Relaxed structures: PbZrO3

In PbZrO3 at 1.5 GPa, every Pb atom was replaced by Ge, Sr or Ba. Each began in the structure of PbZrO3, and the atoms and the lattice relaxed at 1.5 GPa within its symmetry.

PbZrO3 (Amm2), at 1.5 GPa, relaxed in PBEsol (GPAW):
{"group": "Amm2", "cell": {"a": 4.092, "b": 5.838, "c": 5.953}, "sites": [["O", "2a", 0, 0, 0.5583], ["O", "4e", 0.5, 0.2334, 0.795], ["Pb", "2a", 0, 0, 0.9519], ["Zr", "2b", 0.5, 0, 0.5068]]}

GeZrO3 (Amm2), at 1.5 GPa, relaxed in PBEsol (GPAW):
{"group": "Amm2", "cell": {"a": 3.951, "b": 5.767, "c": 6.017}, "sites": [["Ge", "2a", 0, 0, 0.9037], ["O", "2a", 0, 0, 0.5882], ["O", "4e", 0.5, 0.2248, 0.8067], ["Zr", "2b", 0.5, 0, 0.5016]]}

SrZrO3 (Amm2), at 1.5 GPa, relaxed in PBEsol (GPAW):
{"group": "Amm2", "cell": {"a": 4.103, "b": 5.805, "c": 5.858}, "sites": [["O", "2a", 0, 0, 0.5398], ["O", "4e", 0.5, 0.2404, 0.7842], ["Sr", "2a", 0, 0, 0.9855], ["Zr", "2b", 0.5, 0, 0.5134]]}

BaZrO3 (Pm-3m), at 1.5 GPa, relaxed in PBEsol (GPAW):
{"group": "Pm-3m", "cell": {"a": 4.167}, "sites": [["Ba", "1a", 0, 0, 0], ["O", "3c", 0, 0.5, 0.5], ["Zr", "1b", 0.5, 0.5, 0.5]]}
